Relaxed structures: AgCuCdSnSe4

In AgCuCdSnSe4, one Se atom in 20 was replaced by S or Cl. All runs used one cell of 40 atoms, in which the atoms and the lattice relaxed.

AgCuCdSnSe4 (I-4), relaxed in r2SCAN+rVV10:
{"group": "I-4", "cell": {"a": 5.82, "c": 12.185}, "sites": [["Ag", "2a", 0, 0, 0], ["Cd", "2b", 0, 0, 0.5], ["Cu", "2d", 0, 0.5, 0.75], ["Se", "8g", 0.2359, 0.2601, 0.8659], ["Sn", "2c", 0, 0.5, 0.25]]}

S substituting for Se in AgCuCdSnSe4 (I-4), 1 in 20, relaxed in r2SCAN:
40
Lattice="2.9379 -8.7773 6.0941 -2.9345 8.7754 6.0895 -8.7624 -2.9116 6.0897" pbc="T T T"
Sn 0.008 -2.904 3.057
Cu -2.93 0.015 3.056
Se -1.539 -1.391 4.471
Se -4.299 1.431 4.477
Se -1.563 4.423 4.481
Cd 0.019 -5.836 6.099
Ag -8.745 -2.903 6.091
Ag -2.931 -2.932 6.094
Cd -5.861 0.009 6.078
Cd -0.037 0.041 6.135
Ag -2.827 2.835 6.187
Se 1.423 -7.384 7.731
Se -7.229 -4.286 7.73
Se -1.408 -4.314 7.733
Se -4.428 -1.504 7.724
Se -7.259 1.556 7.721
Se -4.409 4.325 7.706
S -1.413 1.472 7.762
Sn -2.922 -5.855 9.148
Cu -5.834 -2.891 9.148
Cu 0.015 -2.938 9.144
Sn -8.77 0.024 9.145
Sn -2.894 0.035 9.121
Cu -5.835 2.952 9.109
Se -4.455 -10.162 10.514
Se -7.215 -7.376 10.509
Se -4.453 -4.32 10.55
Se -1.372 -1.497 10.531
Se -4.444 1.544 10.524
Se -7.242 4.335 10.533
Se -7.244 -1.499 10.565
Ag -5.858 -5.856 12.169
Cd -2.898 -2.917 12.174
Ag -5.818 0.023 12.174
Cd -8.768 2.928 12.187
Se -7.366 -4.446 13.809
Se -4.311 -1.383 13.815
Se -7.37 1.373 13.82
Cu -8.858 -0.079 15.13
Sn -5.839 -2.917 15.222

S substituting for Se in AgCuCdSnSe4 (I-4), 1 in 20, relaxed in PBEsol:
40
Lattice="2.9135 -8.7044 6.0376 -2.9081 8.703 6.033 -8.6857 -2.8873 6.0317" pbc="T T T"
Sn 0.009 -2.885 3.029
Cu -2.908 0.015 3.026
Se -1.553 -1.368 4.442
Se -4.224 1.413 4.454
Se -1.578 4.391 4.457
Cd 0.02 -5.787 6.043
Ag -8.667 -2.871 6.028
Ag -2.9 -2.896 6.037
Cd -5.809 0.012 6.019
Cd -0.037 0.042 6.082
Ag -2.803 2.821 6.135
Se 1.401 -7.357 7.642
Se -7.161 -4.222 7.638
Se -1.387 -4.247 7.643
Se -4.404 -1.525 7.636
Se -7.189 1.574 7.631
Se -4.384 4.258 7.62
S -1.392 1.492 7.669
Sn -2.868 0.033 9.032
Cu -5.788 2.925 9.029
Sn -2.893 -5.81 9.062
Cu -5.788 -2.871 9.062
Cu 0.017 -2.918 9.062
Sn -8.693 0.019 9.058
Se -4.443 -10.066 10.427
Se -7.116 -7.325 10.428
Se -1.324 -1.493 10.448
Se -4.434 1.541 10.442
Se -4.44 -4.272 10.465
Se -7.147 -1.497 10.484
Se -7.143 4.291 10.456
Ag -5.8 -5.799 12.052
Cd -2.869 -2.889 12.06
Ag -5.768 0.028 12.06
Cd -8.69 2.903 12.073
Se -7.311 -4.444 13.662
Se -4.266 -1.341 13.668
Se -7.316 1.33 13.676
Cu -8.781 -0.077 14.992
Sn -5.786 -2.898 15.08

S substituting for Se in AgCuCdSnSe4 (I-4), 1 in 20, relaxed in r2SCAN+rVV10:
40
Lattice="2.9189 -8.7194 6.076 -2.9146 8.717 6.0703 -8.7024 -2.8921 6.0705" pbc="T T T"
Sn 0.008 -2.883 3.048
Cu -2.911 0.018 3.047
Se -1.537 -1.38 4.46
Se -4.264 1.421 4.467
Se -1.562 4.396 4.471
Cd 0.021 -5.798 6.083
Ag -8.683 -2.885 6.072
Ag -2.913 -2.916 6.075
Cd -5.822 0.008 6.059
Cd -0.038 0.039 6.116
Ag -2.801 2.809 6.169
Se 1.413 -7.343 7.706
Se -7.175 -4.25 7.705
Se -1.396 -4.278 7.707
Se -4.401 -1.501 7.697
S -1.398 1.464 7.738
Se -7.206 1.553 7.695
Se -4.377 4.289 7.676
Sn -2.903 -5.816 9.121
Cu -5.794 -2.869 9.122
Cu 0.016 -2.919 9.117
Sn -8.711 0.026 9.117
Sn -2.877 0.035 9.095
Cu -5.793 2.936 9.078
Se -4.432 -10.09 10.483
Se -7.159 -7.331 10.477
Se -4.431 -4.287 10.521
Se -7.189 -1.491 10.535
Se -1.356 -1.49 10.502
Se -4.421 1.54 10.494
Se -7.187 4.302 10.5
Ag -5.819 -5.821 12.131
Cd -2.877 -2.899 12.137
Ag -5.772 0.021 12.135
Cd -8.708 2.907 12.149
Se -7.317 -4.425 13.762
Se -4.277 -1.368 13.77
Se -7.32 1.357 13.773
Cu -8.794 -0.075 15.082
Sn -5.8 -2.897 15.175

Cl substituting for Se in AgCuCdSnSe4 (I-4), 1 in 20, relaxed in r2SCAN:
40
Lattice="2.8663 -8.8164 6.091 -2.9015 8.7956 6.0778 -8.8763 -3.0148 6.1151" pbc="T T T"
Sn -0.047 -2.975 3.063
Cu -2.936 -0.025 3.088
Se -1.571 -1.441 4.516
Se -4.346 1.332 4.53
Ag -3.026 3.062 5.981
Cd -0.091 -5.947 6.073
Ag -2.999 -2.988 6.115
Cd -5.961 -0.108 6.111
Cl -1.07 1.804 7.483
Se 1.332 -7.454 7.749
Se -1.437 -4.363 7.747
Se -4.633 -1.724 7.72
Se -7.356 1.48 7.725
Se -7.416 -4.428 7.751
Se -4.485 4.229 7.785
Sn -3.024 -0.067 9.019
Sn -8.87 -0.076 9.13
Sn -2.944 -5.886 9.19
Cu -5.977 -3.097 9.154
Cu -0.075 -2.941 9.166
Cu -5.915 2.82 9.176
Se -7.273 -1.571 10.526
Se -7.294 4.288 10.537
Se -4.654 -10.303 10.555
Se -7.384 -7.525 10.576
Se -4.559 -4.438 10.6
Se -1.501 -1.599 10.561
Se -4.564 1.433 10.574
Se -10.36 1.48 10.555
Cd -8.792 -3.007 12.103
Ag -0.099 -0.052 12.124
Ag -6.05 -5.93 12.203
Cd -2.998 -3.015 12.216
Ag -5.915 -0.087 12.221
Cd -8.823 2.896 12.199
Se -7.357 1.406 13.831
Se -7.551 -4.526 13.857
Se -4.4 -1.465 13.86
Sn -5.969 -2.998 15.236
Cu -8.734 0.07 15.273

Cl substituting for Se in AgCuCdSnSe4 (I-4), 1 in 20, relaxed in PBEsol:
40
Lattice="2.867 -8.7577 6.0263 -2.8901 8.7407 6.0127 -8.7859 -2.9713 6.0404" pbc="T T T"
Sn -0.028 -2.94 3.02
Cu -2.904 -0.022 3.039
Se -1.504 4.477 4.418
Se -1.584 -1.417 4.473
Se -4.279 1.317 4.476
Ag -3.003 3.031 5.906
Cd -0.054 -5.875 6.015
Ag -2.96 -2.961 6.047
Cd -5.911 -0.076 6.029
Cl -1.172 1.685 7.495
Se 1.334 -7.425 7.641
Se -7.301 -4.321 7.645
Se -1.409 -4.297 7.642
Se -4.567 -1.689 7.609
Se -7.276 1.522 7.616
Se -4.447 4.187 7.667
Sn -8.786 -0.05 9.027
Sn -2.997 -0.065 8.976
Sn -2.913 -5.848 9.084
Cu -5.899 -3.018 9.062
Cu -0.05 -2.93 9.057
Cu -5.864 2.831 9.051
Se -4.605 -10.208 10.443
Se -7.173 -1.532 10.443
Se -7.192 4.269 10.432
Se -7.257 -7.447 10.46
Se -4.53 -4.374 10.486
Se -1.42 -1.581 10.461
Se -4.535 1.479 10.468
Cd -8.698 -2.985 11.963
Ag -0.065 -0.038 12.011
Ag -5.958 -5.869 12.061
Cd -2.947 -2.993 12.073
Ag -5.826 -0.053 12.092
Cd -8.739 2.909 12.066
Se -7.462 -4.512 13.682
Se -4.321 -1.415 13.678
Se -7.316 1.368 13.652
Sn -5.888 -2.961 15.064
Cu -8.686 0.048 15.074

Cl substituting for Se in AgCuCdSnSe4 (I-4), 1 in 20, relaxed in r2SCAN+rVV10:
40
Lattice="2.8429 -8.7556 6.0566 -2.8764 8.7407 6.0511 -8.8226 -2.9991 6.0819" pbc="T T T"
Sn -0.056 -2.955 3.05
Cu -2.915 -0.025 3.077
Se -1.475 4.471 4.43
Se -1.572 -1.432 4.507
Se -4.31 1.314 4.523
Cd -0.098 -5.92 6.031
Ag -2.999 3.033 5.964
Ag -2.985 -2.98 6.089
Cd -5.93 -0.116 6.083
Cl -1.042 1.832 7.437
Se 1.318 -7.41 7.707
Se -7.38 -4.397 7.706
Se -1.414 -4.33 7.703
Se -4.614 -1.729 7.684
Se -7.313 1.478 7.678
Se -4.459 4.198 7.747
Sn -2.995 -0.054 8.929
Sn -2.914 -5.843 9.149
Cu -5.948 -3.093 9.116
Cu -0.07 -2.915 9.12
Sn -8.817 -0.075 9.082
Cu -5.877 2.794 9.124
Se -4.639 -10.237 10.5
Se -7.34 -7.482 10.522
Se -7.222 -1.562 10.473
Se -1.5 -1.578 10.494
Se -4.529 1.411 10.508
Se -7.236 4.255 10.488
Se -4.535 -4.411 10.555
Cd -8.746 -2.981 12.04
Ag -6.034 -5.885 12.138
Ag -0.106 -0.049 12.055
Cd -8.763 2.88 12.143
Cd -2.979 -2.985 12.15
Ag -5.876 -0.089 12.154
Se -7.512 -4.492 13.787
Se -4.365 -1.442 13.792
Se -7.294 1.403 13.761
Sn -5.929 -2.974 15.159
Cu -8.669 0.08 15.192
